Relaxed structures: NaLaSn2O6

Hydrostatic pressure was applied to NaLaSn2O6. The atoms and the lattice relaxed at each pressure.

NaLaSn2O6 (Fm-3m), at 2.5 GPa, relaxed in r2SCAN (VASP):
{"group": "Fm-3m", "cell": {"a": 8.027}, "sites": [["La", "4a", 0, 0, 0], ["Na", "4b", 0, 0, 0.5], ["O", "24d", 0, 0.25, 0.25], ["Sn", "8c", 0.25, 0.25, 0.25]]}

NaLaSn2O6 (Fm-3m), at 2.5 GPa, relaxed in PBE (VASP):
{"group": "Fm-3m", "cell": {"a": 8.103}, "sites": [["La", "4a", 0, 0, 0], ["Na", "4b", 0, 0, 0.5], ["O", "24d", 0, 0.25, 0.25], ["Sn", "8c", 0.25, 0.25, 0.25]]}

NaLaSn2O6 (Fm-3m), at 5 GPa, relaxed in r2SCAN (VASP):
{"group": "Fm-3m", "cell": {"a": 7.992}, "sites": [["La", "4a", 0, 0, 0], ["Na", "4b", 0, 0, 0.5], ["O", "24d", 0, 0.25, 0.25], ["Sn", "8c", 0.25, 0.25, 0.25]]}

NaLaSn2O6 (Fm-3m), at 5 GPa, relaxed in PBE (VASP):
{"group": "Fm-3m", "cell": {"a": 8.063}, "sites": [["La", "4a", 0, 0, 0], ["Na", "4b", 0, 0, 0.5], ["O", "24d", 0, 0.25, 0.25], ["Sn", "8c", 0.25, 0.25, 0.25]]}

NaLaSn2O6 (Fm-3m), at 10 GPa, relaxed in r2SCAN (VASP):
{"group": "Fm-3m", "cell": {"a": 7.929}, "sites": [["La", "4a", 0, 0, 0], ["Na", "4b", 0, 0, 0.5], ["O", "24d", 0, 0.25, 0.25], ["Sn", "8c", 0.25, 0.25, 0.25]]}

NaLaSn2O6 (Fm-3m), at 10 GPa, relaxed in PBE (VASP):
{"group": "Fm-3m", "cell": {"a": 7.991}, "sites": [["La", "4a", 0, 0, 0], ["Na", "4b", 0, 0, 0.5], ["O", "24d", 0, 0.25, 0.25], ["Sn", "8c", 0.25, 0.25, 0.25]]}
